Relaxed structures from a DFT study of interstitial Ta in GaAs (F-43m)

They can include metastable forms and reference structures, such as a clean host or a free molecule. Learned potentials proposed many of the starting structures, and made any amorphous part.

A periodic cell (As64Ga64Ta, charge -1), relaxed in r2SCAN:
129
Lattice="-11.336 0 11.336 0 11.336 11.336 -11.336 11.336 0" pbc="T T T"
Ga -5.66 5.663 0.009
Ga -8.499 8.501 0.01
Ga -8.476 5.691 2.849
Ga -2.882 5.67 2.886
Ga -8.493 11.275 2.891
Ga -11.359 14.134 2.872
As -7.012 7.153 4.129
As -4.26 4.186 4.264
As -9.98 9.899 4.263
As -12.777 12.721 4.29
Ga -5.567 5.689 5.57
Ga -8.484 8.594 5.575
Ga -5.677 0.005 5.68
Ga -8.499 2.913 5.742
Ga -11.257 5.667 5.741
Ga -0.005 5.663 5.663
Ga -14.163 8.486 5.68
Ga -11.357 11.32 5.715
Ga -14.175 14.142 5.715
Ga -8.498 14.155 5.664
Ta -7.041 7.118 7.047
As -4.122 7.152 7.014
As -7.006 10.037 7.011
As -12.739 9.87 7.122
As -9.912 12.745 7.09
As -15.629 12.765 7.124
As -12.75 15.586 7.091
As -7.304 4.375 7.308
As -9.792 6.857 7.302
Ga -5.741 2.912 8.503
Ga -2.844 5.69 8.479
Ga -11.257 8.424 8.499
Ga -17.005 8.496 8.508
Ga -0.005 8.501 8.504
Ga -5.567 8.595 8.485
Ga -19.85 11.337 8.518
Ga -14.173 11.329 8.507
Ga -8.473 11.314 8.478
Ga -2.885 11.276 8.496
Ga -11.33 14.167 8.496
Ga -5.66 14.156 8.502
Ga -8.501 16.997 8.504
Ga -8.913 5.253 8.915
As -7.298 6.855 9.792
As -12.742 7.064 9.922
As -15.587 9.914 9.926
As -9.899 9.911 9.9
As -7.086 12.746 9.916
As -18.435 12.762 9.924
As -12.749 12.755 9.914
As -15.586 15.603 9.901
As -9.918 15.581 9.921
As -12.749 18.411 9.916
As -4.257 9.9 9.984
As -10.268 3.895 10.271
Ga -5.738 5.666 11.259
Ga -8.496 8.424 11.257
Ga -14.146 8.496 11.319
Ga -11.314 11.335 11.315
Ga -17.007 11.356 11.321
Ga -14.169 14.191 11.316
Ga -8.492 14.168 11.334
Ga -11.331 17.008 11.335
Ga -5.71 11.321 11.361
Ga -2.867 14.135 11.364
Ga -14.174 19.784 11.362
Ga -11.36 22.627 11.365
Ga -11.454 5.646 11.457
Ga -19.856 14.045 11.458
As -15.559 7.087 12.735
As -9.919 7.064 12.744
As -18.412 9.938 12.735
As -12.733 9.925 12.734
As -7.119 9.871 12.74
As -15.581 12.772 12.733
As -9.914 12.755 12.75
As -18.434 15.579 12.74
As -15.629 18.379 12.74
As -12.844 4.215 12.849
As -21.282 12.651 12.847
As -4.284 12.72 12.782
As -12.75 15.593 12.751
As -7.088 15.587 12.755
As -9.913 18.411 12.754
As -12.775 21.21 12.78
Ga -11.316 8.497 14.145
Ga -16.944 8.555 14.111
Ga -14.139 11.368 14.139
Ga -17.009 14.183 14.149
Ga -5.677 8.486 14.164
Ga -8.504 11.331 14.173
Ga -5.711 14.142 14.179
Ga -11.315 14.191 14.17
Ga -19.849 16.982 14.168
Ga -14.176 16.996 14.178
Ga -11.357 19.784 14.181
Ga -14.187 22.642 14.193
As -15.543 9.954 15.548
As -12.729 7.088 15.561
As -9.922 9.915 15.588
As -18.412 12.764 15.563
As -12.733 12.772 15.581
As -7.121 12.764 15.631
As -21.263 15.568 15.592
As -15.589 15.575 15.591
As -9.899 15.604 15.588
As -18.43 18.405 15.588
As -12.739 18.378 15.632
As -15.604 21.232 15.607
Ga -14.104 8.557 16.947
Ga -16.943 11.393 16.948
Ga -11.317 11.358 17.007
Ga -14.147 14.185 17.011
Ga -17.005 16.995 17.007
Ga -19.841 19.833 17.006
As -12.728 9.94 18.415
As -15.558 12.765 18.416
As -9.92 12.761 18.437
As -18.42 15.574 18.423
As -12.739 15.579 18.437
As -21.259 18.413 18.423
As -15.587 18.405 18.433
As -18.43 21.251 18.432
Ga -11.455 14.045 19.858
Ga -14.167 16.983 19.851
As -12.842 12.651 21.286
As -15.588 15.569 21.268
As -18.421 18.413 21.262
As -21.262 21.246 21.266

A periodic cell (As64Ga64Ta, net moment 1 μB), relaxed in r2SCAN with forces of up to 0.11 eV/Å left:
129
Lattice="-11.336 0 11.336 0 11.336 11.336 -11.336 11.336 0" pbc="T T T"
Ga -2.821 0.022 2.82
Ga -5.666 2.846 2.823
Ga -11.331 8.506 2.825
Ga -8.506 11.343 2.836
As -4.248 4.252 4.246
As -7.084 7.083 4.247
As -9.917 9.92 4.246
As -12.744 12.764 4.246
Ga -5.644 0.026 5.643
Ga -14.151 8.522 5.633
Ga -8.499 2.834 5.664
Ga -2.825 2.846 5.662
Ga -11.334 5.668 5.664
Ga -5.665 5.668 5.663
Ga -8.5 8.504 5.663
Ga -2.832 8.502 5.669
Ga -11.323 11.348 5.66
As -7.083 4.251 7.082
As -9.915 7.084 7.08
As -4.249 7.083 7.083
As -12.736 9.922 7.069
As -7.082 9.92 7.081
As -15.574 12.765 7.077
As -9.904 12.76 7.074
As -12.747 15.592 7.078
Ga -8.522 0.031 8.52
Ga -11.336 2.843 8.5
Ga -5.665 2.834 8.498
Ga -14.156 5.665 8.507
Ga -8.501 5.668 8.5
Ga -11.33 8.504 8.495
Ga -5.665 8.504 8.499
Ga -16.924 8.6 8.514
Ga -14.165 11.328 8.477
Ga -8.497 11.342 8.497
Ga -2.839 11.343 8.504
Ga -11.371 14.126 8.48
Ga -14.166 17.002 8.5
Ga -11.326 19.843 8.523
Ga -8.659 16.897 8.658
As -9.918 4.253 9.916
As -12.739 7.082 9.912
As -7.081 7.084 9.915
As -9.911 9.918 9.91
As -4.249 9.92 9.916
As -12.767 12.725 9.921
As -18.422 12.766 9.925
As -7.075 12.761 9.904
As -15.584 15.585 9.916
As -12.753 18.419 9.921
As -15.555 9.931 9.95
As -10.004 15.474 10.001
Ga -11.342 0.019 11.34
Ga -14.167 2.847 11.333
Ga -8.503 2.843 11.335
Ga -11.331 5.673 11.33
Ga -5.665 5.668 11.334
Ga -14.155 8.469 11.348
Ga -8.495 8.504 11.331
Ga -2.828 8.507 11.33
Ga -17.026 11.334 11.341
Ga -11.332 11.319 11.333
Ga -5.662 11.349 11.323
Ga -14.178 14.159 11.329
Ga -8.524 19.84 11.322
Ga -8.481 14.127 11.37
Ga -11.362 17.002 11.361
As -12.75 4.261 12.748
As -9.913 7.082 12.739
As -7.07 9.923 12.737
As -15.588 12.734 12.746
As -4.248 12.765 12.742
As -18.423 15.586 12.745
As -7.08 15.592 12.746
As -15.574 18.421 12.74
As -12.75 21.262 12.748
As -15.596 7.076 12.751
As -18.435 9.912 12.752
As -12.753 9.908 12.751
As -9.92 12.725 12.767
As -21.253 12.763 12.754
As -12.762 15.564 12.761
As -9.921 18.419 12.751
Ga -17.024 14.143 14.147
Ga -11.335 2.846 14.165
Ga -14.17 5.67 14.169
Ga -8.508 5.664 14.156
Ga -17.006 8.502 14.165
Ga -11.349 8.47 14.153
Ga -5.634 8.524 14.15
Ga -14.171 11.323 14.171
Ga -8.478 11.328 14.167
Ga -11.33 14.158 14.177
Ga -14.161 17.006 14.161
Ga -8.5 17.002 14.164
As -15.546 15.519 15.544
As -18.373 18.397 15.494
As -12.753 7.076 15.594
As -15.59 9.916 15.589
As -9.952 9.93 15.555
As -12.747 12.735 15.587
As -18.432 12.762 15.598
As -7.077 12.766 15.573
As -21.255 15.599 15.578
As -9.917 15.586 15.583
As -12.74 18.422 15.572
As -15.571 21.277 15.57
Ga -8.518 8.595 16.924
Ga -16.879 16.993 16.876
Ga -17.005 11.344 17.003
Ga -11.342 11.334 17.025
Ga -14.148 14.145 17.023
Ga -19.834 14.217 17.009
Ga -22.651 17.009 17.009
As -12.755 9.913 18.433
As -15.599 12.762 18.43
As -9.926 12.767 18.421
As -18.443 15.644 18.445
As -12.746 15.587 18.421
As -15.494 18.393 18.37
Ta -18.416 18.45 18.423
As -18.424 21.381 18.416
As -21.263 18.378 18.488
Ga -17.009 14.214 19.835
As -12.756 12.764 21.251
As -15.579 15.6 21.254
As -18.49 18.373 21.262
As -21.263 21.276 21.261
Ga -17.011 17.009 22.65

A periodic cell (As64Ga64Ta, charge +2, net moment 3 μB), relaxed in r2SCAN:
129
Lattice="-11.336 0 11.336 0 11.336 11.336 -11.336 11.336 0" pbc="T T T"
Ga -0.011 0.012 0.01
Ga -2.826 2.826 0.008
Ga -5.644 5.644 0.013
Ga -8.527 8.528 0.012
Ga -2.825 0.011 2.823
Ga -5.658 2.836 2.833
Ga -0.01 2.826 2.824
Ga -8.501 5.672 2.845
Ga -2.836 5.658 2.835
Ga -11.336 8.511 2.835
Ga -5.671 8.5 2.846
Ga -8.513 11.335 2.836
As -4.251 4.25 4.25
As -9.921 9.92 4.25
As -12.752 12.753 4.249
As -7.086 7.085 4.257
Ga -5.643 0.015 5.641
Ga -0.014 5.644 5.641
Ga -14.16 8.528 5.644
Ga -8.526 14.159 5.644
Ga -8.501 2.847 5.67
Ga -2.834 2.836 5.657
Ga -11.326 5.672 5.67
Ga -5.667 5.667 5.666
Ga -8.504 8.504 5.666
Ga -2.847 8.5 5.67
Ga -11.335 11.335 5.658
Ga -5.671 11.325 5.67
As -7.085 4.258 7.085
As -9.913 7.085 7.084
As -4.258 7.085 7.085
As -12.745 9.915 7.086
As -7.085 9.913 7.084
As -9.915 12.745 7.084
As -15.591 12.763 7.084
As -12.761 15.591 7.085
Ga -8.529 0.015 8.528
Ga -11.338 2.836 8.512
Ga -5.671 2.847 8.499
Ga -14.158 5.644 8.527
Ga -8.504 5.667 8.503
Ga -2.845 5.671 8.499
Ga -11.324 8.5 8.498
Ga -5.667 8.504 8.503
Ga -0.014 8.528 8.526
Ga -8.501 11.324 8.499
Ga -2.837 11.335 8.511
Ga -14.145 11.363 8.472
Ga -11.362 14.144 8.472
Ga -5.645 14.158 8.526
Ga -16.885 8.627 8.622
Ga -8.625 16.885 8.623
As -9.921 4.25 9.919
As -12.744 7.087 9.914
As -7.085 7.085 9.912
As -9.923 9.922 9.921
As -4.251 9.92 9.919
As -7.087 12.744 9.914
As -18.422 12.764 9.915
As -12.753 12.753 9.921
As -15.585 15.586 9.92
As -12.761 18.421 9.915
As -15.514 9.994 9.992
As -9.994 15.514 9.993
Ga -8.514 2.836 11.336
Ga -11.336 5.658 11.334
Ga -5.671 5.671 11.324
Ga -8.5 8.5 11.323
Ga -2.835 8.512 11.335
Ga -11.334 11.333 11.333
Ga -5.659 11.335 11.334
Ga -14.175 14.173 11.332
Ga -14.145 8.472 11.361
Ga -17.035 11.363 11.361
Ga -8.473 14.145 11.361
Ga -11.363 17.034 11.363
As -9.916 7.086 12.742
As -7.087 9.916 12.743
As -18.421 15.591 12.744
As -15.591 18.422 12.744
As -12.754 4.249 12.752
As -15.591 7.086 12.763
As -18.421 9.916 12.762
As -12.754 9.921 12.752
As -21.258 12.753 12.754
As -15.585 12.753 12.752
As -9.922 12.753 12.752
As -4.25 12.754 12.751
As -12.754 15.582 12.752
As -7.086 15.592 12.761
As -9.915 18.422 12.76
As -12.753 21.257 12.753
Ga -11.362 8.473 14.144
Ga -8.473 11.363 14.144
Ga -17.034 14.144 14.144
Ga -14.144 17.033 14.143
Ga -8.528 5.644 14.156
Ga -5.645 8.528 14.156
Ga -14.173 11.333 14.172
Ga -11.333 14.173 14.173
As -9.994 9.994 15.513
As -15.513 15.513 15.512
As -12.763 7.087 15.59
As -15.585 9.922 15.584
As -18.421 12.745 15.59
As -12.754 12.753 15.583
As -7.086 12.763 15.59
As -21.263 15.579 15.578
As -9.922 15.586 15.584
As -18.421 18.421 15.569
As -12.747 18.422 15.591
As -15.578 21.265 15.576
Ga -8.623 8.626 16.882
Ga -16.883 16.884 16.88
Ga -11.363 11.364 17.033
Ga -14.145 14.144 17.033
As -12.763 9.916 18.419
As -15.592 12.745 18.42
As -9.916 12.764 18.421
As -18.421 15.573 18.421
As -12.746 15.592 18.42
As -21.274 18.42 18.421
Ta -18.422 18.425 18.42
As -15.571 18.42 18.421
As -18.422 21.277 18.42
As -12.755 12.754 21.256
As -15.58 15.579 21.262
As -18.422 18.421 21.272
As -21.266 21.266 21.265

A periodic cell (As64Ga64Ta, net moment 1 μB), relaxed in r2SCAN with forces of up to 0.13 eV/Å left:
129
Lattice="-11.336 0 11.336 0 11.336 11.336 -11.336 11.336 0" pbc="T T T"
Ga -2.838 5.679 2.84
Ga -8.485 11.319 2.846
Ga -11.337 14.161 2.855
As -7.079 7.134 4.128
As -4.231 4.205 4.23
As -9.956 9.926 4.243
As -12.762 12.742 4.264
Ga -5.528 5.712 5.522
Ga -8.485 8.597 5.582
Ga -5.665 0.007 5.67
Ga -8.497 2.875 5.691
Ga -11.298 5.658 5.686
Ga -14.159 8.498 5.672
Ga -11.349 11.337 5.697
Ga -14.161 14.154 5.702
Ta -7.043 7.075 7.076
As -4.116 7.117 7.065
As -12.745 9.903 7.107
As -7.079 10.037 7.061
As -15.598 12.759 7.105
As -9.916 12.759 7.086
As -12.735 15.583 7.085
As -7.159 4.299 7.174
As -9.883 7.026 7.153
Ga -8.499 0.002 8.502
Ga -5.683 2.868 8.51
Ga -14.163 5.667 8.502
Ga -16.998 8.504 8.5
Ga -11.298 8.487 8.518
Ga -5.555 8.619 8.473
Ga -14.167 11.335 8.51
Ga -2.84 11.321 8.483
Ga -8.51 11.358 8.517
Ga -11.324 14.173 8.499
Ga -14.144 16.988 8.505
Ga -8.686 5.484 8.688
As -7.16 7.008 9.881
As -12.745 7.085 9.916
As -15.584 9.919 9.923
As -9.913 9.933 9.921
As -18.416 12.754 9.917
As -12.744 12.762 9.913
As -7.082 12.762 9.919
As -15.572 15.592 9.915
As -9.911 15.59 9.916
As -12.739 18.415 9.917
As -4.235 9.929 9.956
As -10.059 4.117 10.05
Ga -16.996 5.673 11.334
Ga -5.685 5.657 11.302
Ga -19.829 8.501 11.337
Ga -14.151 8.503 11.326
Ga -8.509 8.481 11.298
Ga -16.998 11.345 11.328
Ga -11.329 11.349 11.335
Ga -5.695 11.337 11.348
Ga -14.157 14.178 11.332
Ga -8.493 14.175 11.33
Ga -2.853 14.161 11.337
Ga -11.324 17.004 11.33
Ga -14.161 19.802 11.347
Ga -11.338 22.647 11.339
Ga -11.39 5.671 11.389
Ga -19.829 14.119 11.382
As -15.566 7.09 12.738
As -9.914 7.083 12.744
As -18.407 9.926 12.742
As -12.738 9.926 12.743
As -7.1 9.901 12.745
As -15.577 12.763 12.742
As -18.418 15.586 12.749
As -12.742 15.597 12.748
As -7.079 15.585 12.74
As -15.599 18.4 12.746
As -9.912 18.415 12.747
As -12.782 4.231 12.784
As -21.266 12.719 12.782
As -4.26 12.741 12.761
As -9.907 12.763 12.751
As -12.76 21.239 12.762
Ga -16.953 8.535 14.137
Ga -8.501 5.666 14.164
Ga -11.319 8.501 14.153
Ga -5.668 8.497 14.161
Ga -8.503 11.335 14.17
Ga -14.147 11.355 14.152
Ga -17 14.174 14.159
Ga -11.325 14.179 14.165
Ga -5.696 14.151 14.161
Ga -14.168 16.996 14.172
Ga -8.499 16.987 14.151
Ga -11.345 19.806 14.166
Ga -14.18 22.656 14.182
As -12.732 7.09 15.567
As -15.562 9.942 15.568
As -9.918 9.921 15.584
As -18.413 12.763 15.577
As -12.738 12.764 15.581
As -7.098 12.76 15.603
As -21.249 15.588 15.588
As -15.586 15.581 15.587
As -9.907 15.592 15.58
As -18.418 18.419 15.583
As -12.744 18.401 15.604
As -15.595 21.242 15.598
Ga -11.332 5.671 16.999
Ga -14.129 8.533 16.957
Ga -8.499 8.504 16.999
Ga -11.321 11.348 17
Ga -16.967 11.366 16.971
Ga -19.833 14.168 17.003
Ga -14.156 14.176 17.001
Ga -16.999 17.003 17.001
As -12.736 9.928 18.409
As -15.573 12.764 18.415
As -9.909 12.758 18.417
As -18.416 15.587 18.418
As -12.746 15.589 18.42
As -21.25 18.423 18.417
As -15.582 18.42 18.421
As -18.417 21.257 18.418
Ga -11.333 8.502 19.832
Ga -11.385 14.114 19.826
Ga -16.999 14.17 19.833
Ga -19.832 17.005 19.835
As -12.78 12.718 21.267
As -15.586 15.589 21.251
As -18.415 18.423 21.253
As -21.247 21.25 21.25

A periodic cell (As27Ga27Ta, charge +4, net moment 1 μB), relaxed in HSE06:
55
Lattice="-8.502 0 8.502 0 8.502 8.502 -8.502 8.502 0" pbc="T T T"
Ga -0.138 0.127 0.112
Ga -2.759 2.754 0.083
Ga -5.691 5.682 0.181
Ga -2.728 0.127 2.7
Ga -0.114 2.745 2.722
Ga -5.667 2.839 2.847
Ga -2.867 5.638 2.851
Ga -8.489 5.66 2.852
Ga -5.692 8.458 2.852
As -4.268 4.238 4.251
As -7.085 7.054 4.255
As -9.917 9.906 4.292
Ga -2.865 2.839 5.649
Ga -8.489 8.457 5.65
Ga -5.685 0.16 5.655
Ga -8.495 2.838 5.672
Ga -5.681 5.642 5.66
Ga -11.162 5.679 5.65
Ga -0.19 5.682 5.666
Ga -2.869 8.459 5.672
Ga -5.684 11.122 5.657
As -7.092 4.237 7.071
As -9.904 7.103 7.115
As -4.273 7.055 7.066
As -12.737 9.926 7.105
As -7.124 9.871 7.106
As -9.953 12.716 7.098
Ga -5.693 2.839 8.473
Ga -8.492 5.638 8.471
Ga -2.87 5.663 8.47
Ga -11.336 8.507 8.508
Ga -5.666 8.46 8.469
Ga -8.515 11.325 8.494
As -9.933 4.285 9.909
As -12.726 7.103 9.941
As -7.135 7.107 9.883
As -15.552 9.907 9.925
As -9.935 9.932 9.908
As -4.309 9.911 9.896
As -12.746 12.718 9.888
As -7.117 12.713 9.937
As -9.929 15.523 9.913
Ga -5.676 5.684 11.148
Ga -8.534 8.512 11.308
Ga -11.35 11.325 11.325
As -9.956 7.106 12.708
As -12.736 9.871 12.718
As -7.13 9.928 12.712
As -9.907 12.712 12.723
As -12.711 15.57 12.717
As -15.594 12.679 12.753
Ta -14.183 14.163 14.161
As -9.947 9.912 15.533
As -12.768 12.695 15.574
As -15.631 15.571 15.63

A periodic cell (As27Ga27Ta, charge +3, net moment 2 μB), relaxed in HSE06:
55
Lattice="-8.502 0 8.502 0 8.502 8.502 -8.502 8.502 0" pbc="T T T"
Ga -2.795 2.792 0.023
Ga -5.7 5.684 0.027
Ga -8.489 8.489 0.014
Ga -8.474 5.686 2.805
Ga -11.291 8.503 2.814
Ga -5.683 8.5 2.824
Ga -8.503 11.292 2.82
Ga -5.647 2.833 2.857
Ga -2.832 5.65 2.856
As -4.239 4.243 4.264
As -7.059 7.065 4.262
As -9.919 9.918 4.268
Ga -8.513 8.466 5.611
Ga -8.479 2.789 5.71
Ga -5.647 5.65 5.672
Ga -14.192 8.502 5.714
Ga -2.797 8.503 5.705
Ga -11.335 11.335 5.671
Ga -8.505 14.187 5.723
Ga -11.228 5.784 5.767
Ga -5.87 11.247 5.886
As -7.06 4.237 7.084
As -4.233 7.065 7.082
As -12.74 9.918 7.085
As -9.912 12.729 7.093
As -9.847 7.109 7.165
As -7.16 9.776 7.187
Ga -8.492 5.574 8.515
Ga -11.4 8.468 8.496
Ga -5.582 8.468 8.535
Ga -14.188 11.292 8.503
Ga -8.493 11.358 8.516
Ga -11.281 14.188 8.5
As -9.825 9.779 9.849
As -9.922 4.237 9.947
As -12.748 7.064 9.949
As -7.139 7.114 9.866
As -15.584 9.904 9.924
As -4.241 9.919 9.945
As -12.719 12.726 9.924
As -7.069 12.728 9.937
As -9.898 15.585 9.925
Ga -11.118 11.255 11.144
Ga -5.751 5.782 11.254
Ga -8.473 8.468 11.422
As -9.896 12.727 12.747
As -9.923 7.064 12.771
As -7.061 9.917 12.763
As -12.743 9.977 12.769
Ta -12.743 12.649 12.769
As -15.584 12.725 12.788
As -12.742 15.588 12.765
As -9.896 9.903 15.611
As -12.766 12.725 15.605
As -15.584 15.584 15.609

A periodic cell (As27Ga27Ta, charge +2, net moment 3 μB), relaxed in HSE06:
55
Lattice="-8.502 0 8.502 0 8.502 8.502 -8.502 8.502 0" pbc="T T T"
Ga -2.806 2.795 0.013
Ga -5.685 5.672 0.017
Ga -8.491 8.486 0.013
Ga -8.49 5.672 2.82
Ga -11.301 8.49 2.825
Ga -5.68 8.48 2.824
Ga -8.489 11.296 2.831
Ga -5.652 2.826 2.853
Ga -2.828 5.647 2.853
As -4.24 4.237 4.265
As -7.067 7.058 4.26
As -9.916 9.913 4.264
Ga -8.491 8.484 5.625
Ga -5.652 5.647 5.675
Ga -14.182 8.49 5.705
Ga -2.801 8.482 5.702
Ga -11.33 11.328 5.675
Ga -8.492 14.174 5.708
Ga -11.209 5.784 5.8
Ga -5.779 11.202 5.801
As -7.064 4.226 7.087
As -4.234 7.058 7.09
As -12.742 9.912 7.089
As -9.913 12.738 7.092
As -9.834 7.133 7.173
As -7.135 9.831 7.163
Ga -8.491 5.581 8.515
Ga -11.383 8.484 8.515
Ga -5.597 8.485 8.515
Ga -14.177 11.296 8.514
Ga -8.491 11.367 8.515
Ga -11.297 14.174 8.512
As -9.917 4.226 9.945
As -12.746 7.058 9.941
As -7.148 7.137 9.857
As -9.844 9.831 9.87
As -15.581 9.896 9.927
As -4.237 9.913 9.943
As -12.734 12.738 9.925
As -7.068 12.738 9.94
As -9.901 15.579 9.925
Ga -5.774 5.783 11.229
Ga -11.207 11.202 11.225
Ga -8.491 8.485 11.408
As -9.914 7.058 12.772
As -12.743 9.893 12.765
As -7.065 9.913 12.769
As -15.579 12.739 12.774
Ta -12.743 12.746 12.765
As -9.906 12.74 12.757
As -12.741 15.584 12.767
Ga -8.495 11.298 14.199
As -9.903 9.896 15.606
As -12.75 12.74 15.607
As -15.582 15.579 15.608

A periodic cell (As27Ga27Ta, charge +1, net moment 2 μB), relaxed in HSE06:
55
Lattice="-8.502 0 8.502 0 8.502 8.502 -8.502 8.502 0" pbc="T T T"
Ga -8.49 8.487 0.014
Ga -5.656 2.83 2.848
Ga -2.825 5.647 2.847
Ga -11.292 8.516 2.823
Ga -5.663 8.503 2.843
Ga -8.482 11.3 2.845
As -7.065 7.055 4.248
As -4.239 4.237 4.266
As -9.908 9.917 4.264
Ga -8.495 8.47 5.632
Ga -5.657 5.647 5.681
Ga -11.259 5.84 5.743
Ga -14.185 8.515 5.711
Ga -11.325 11.33 5.681
Ga -8.488 14.162 5.705
Ga -5.822 11.21 5.791
As -7.065 4.208 7.083
As -4.219 7.055 7.086
As -12.745 9.918 7.098
As -9.908 12.742 7.1
As -9.838 7.107 7.17
As -7.133 9.801 7.18
Ga -8.479 5.574 8.527
Ga -11.377 8.47 8.51
Ga -5.594 8.458 8.535
Ga -14.162 11.303 8.527
Ga -2.826 11.312 8.487
Ga -8.486 11.352 8.518
Ga -11.301 14.16 8.522
Ga -5.668 14.157 8.494
As -9.923 4.208 9.942
As -12.76 7.055 9.942
As -7.108 7.088 9.897
As -9.823 9.798 9.868
As -15.578 9.9 9.931
As -4.23 9.925 9.933
As -12.699 12.71 9.906
As -7.07 12.752 9.936
As -9.903 15.58 9.929
Ga -11.207 11.204 11.188
Ga -5.705 5.776 11.31
Ga -8.513 14.157 11.34
Ga -8.47 8.457 11.409
As -9.945 12.72 12.743
As -9.921 7.056 12.784
As -12.741 9.94 12.764
As -7.074 9.925 12.774
As -15.611 12.714 12.804
Ta -12.752 12.777 12.757
As -12.731 15.686 12.776
Ga -11.321 8.504 14.185
Ga -8.52 11.312 14.179
As -9.907 9.898 15.602
As -12.765 12.721 15.564
As -15.58 15.58 15.604

A periodic cell (As27Ga27Ta, net moment 1 μB), relaxed in HSE06:
55
Lattice="-8.502 0 8.502 0 8.502 8.502 -8.502 8.502 0" pbc="T T T"
Ga -2.812 0.021 2.822
Ga -2.837 5.671 2.836
As -7.068 7.073 4.218
As -9.914 9.93 4.25
As -4.25 4.249 4.252
Ga -8.528 8.449 5.615
Ga -5.679 0.016 5.685
Ga -5.665 5.671 5.668
Ga -11.268 5.766 5.699
Ga -11.332 11.339 5.673
Ga -8.486 14.162 5.713
Ga -5.851 11.226 5.837
As -7.069 4.226 7.073
As -9.89 7.079 7.129
As -4.214 7.072 7.073
As -12.758 9.928 7.086
As -9.905 12.742 7.095
As -7.17 9.761 7.173
Ga -8.503 0.049 8.497
Ga -8.498 5.596 8.511
Ga -11.401 8.456 8.491
Ga -5.608 8.451 8.533
Ga -14.146 11.341 8.519
Ga -8.515 11.314 8.516
Ga -11.281 14.174 8.505
Ga -5.716 14.164 8.484
As -9.934 4.222 9.936
As -12.797 7.067 9.936
As -7.114 7.077 9.903
As -9.869 9.783 9.874
As -15.581 9.949 9.925
As -4.239 9.931 9.921
As -7.093 12.744 9.907
As -12.681 12.752 9.878
As -9.903 15.624 9.905
Ga -11.181 11.288 11.179
Ga -5.695 5.755 11.294
Ga -14.165 8.552 11.348
Ga -5.671 11.338 11.332
Ga -8.501 14.178 11.283
Ga -8.485 8.457 11.404
Ga -16.979 11.345 11.367
As -9.873 12.749 12.669
As -9.935 7.067 12.795
As -7.08 9.927 12.764
As -12.772 10.002 12.776
As -15.595 12.729 12.841
Ta -12.74 12.811 12.762
As -12.75 15.701 12.752
Ga -8.517 11.345 14.146
Ga -11.345 8.549 14.164
As -9.927 9.955 15.579
As -12.862 12.722 15.588
As -15.6 15.619 15.598
Ga -11.369 11.354 16.975

A periodic cell (As27Ga27Ta, charge -1), relaxed in HSE06:
55
Lattice="-8.502 0 8.502 0 8.502 8.502 -8.502 8.502 0" pbc="T T T"
Ga -8.448 5.712 2.791
Ga -2.946 5.698 2.888
Ga -8.485 11.237 2.892
As -6.969 7.162 4.083
As -4.26 4.154 4.222
As -9.952 9.845 4.266
Ga -5.546 5.64 5.524
Ga -8.449 8.542 5.546
Ga -8.479 2.941 5.677
Ga -11.254 5.713 5.682
Ga -11.322 11.306 5.686
As -4.125 7.191 6.91
Ta -7.015 7.082 6.998
As -7.015 10.014 6.984
As -9.898 12.771 7.035
As -12.766 9.922 7.083
As -7.351 4.423 7.288
As -9.78 6.88 7.284
Ga -5.737 2.938 8.416
Ga -2.844 5.723 8.39
Ga -11.246 8.468 8.438
Ga -5.567 8.547 8.435
Ga -2.952 11.236 8.427
Ga -8.465 11.337 8.419
Ga -8.967 5.208 8.908
As -7.36 6.87 9.719
As -12.719 7.102 9.842
As -9.906 9.966 9.847
As -12.762 12.82 9.82
As -4.293 9.859 9.928
As -15.577 9.956 9.85
As -7.083 12.77 9.852
As -9.899 15.584 9.85
As -10.328 3.863 10.266
Ga -5.745 5.717 11.197
Ga -8.498 8.469 11.186
Ga -14.099 8.574 11.219
Ga -11.311 11.432 11.238
Ga -5.731 11.314 11.282
Ga -11.337 16.936 11.303
As -12.705 9.995 12.647
As -9.894 7.1 12.658
As -7.138 9.924 12.709
As -15.583 12.778 12.684
As -9.888 12.809 12.698
As -12.771 15.543 12.715
Ga -11.26 8.587 14.032
Ga -8.498 5.685 14.104
Ga -5.655 8.533 14.099
Ga -14.126 11.388 14.074
As -9.9 9.964 15.527
As -12.738 12.782 15.53
As -15.58 15.613 15.525
Ga -8.5 8.53 16.949
Ga -14.161 14.188 16.946

A periodic cell (As27Ga27Ta, charge +5), relaxed in HSE06:
55
Lattice="-8.502 0 8.502 0 8.502 8.502 -8.502 8.502 0" pbc="T T T"
Ga -0.159 0.133 0.138
Ga -2.714 2.688 0.125
Ga -5.677 5.679 0.204
Ga -2.699 0.133 2.682
Ga -0.145 2.684 2.693
Ga -5.667 2.848 2.852
Ga -2.877 5.633 2.858
Ga -8.476 5.656 2.865
Ga -5.688 8.448 2.869
As -4.271 4.238 4.255
As -7.077 7.048 4.264
As -9.919 9.896 4.319
Ga -5.683 0.212 5.657
Ga -8.49 2.849 5.67
Ga -2.871 2.848 5.653
Ga -5.677 5.636 5.663
Ga -11.139 5.678 5.664
Ga -0.227 5.679 5.651
Ga -8.472 8.447 5.656
Ga -2.885 8.45 5.665
Ga -5.685 11.122 5.656
As -7.087 4.239 7.067
As -9.898 7.113 7.127
As -4.278 7.053 7.061
As -12.725 9.935 7.119
As -7.125 9.88 7.108
As -9.953 12.714 7.103
Ga -5.692 2.848 8.468
Ga -8.484 5.632 8.462
Ga -2.881 5.66 8.459
Ga -11.331 8.511 8.513
Ga -5.671 8.451 8.456
Ga -8.512 11.33 8.493
As -9.93 4.298 9.913
As -12.717 7.114 9.947
As -7.152 7.119 9.875
As -15.527 9.895 9.923
As -9.936 9.945 9.905
As -4.331 9.899 9.902
As -12.742 12.715 9.887
As -7.119 12.713 9.935
As -9.928 15.491 9.915
Ga -5.69 5.68 11.111
Ga -8.54 8.52 11.301
Ga -11.351 11.33 11.327
As -9.964 7.119 12.691
As -12.736 9.881 12.716
As -7.142 9.937 12.7
As -15.616 12.716 12.73
As -9.91 12.713 12.721
As -12.748 15.581 12.73
Ta -14.18 14.145 14.164
As -9.941 9.899 15.508
As -12.747 12.711 15.596
As -15.614 15.581 15.594
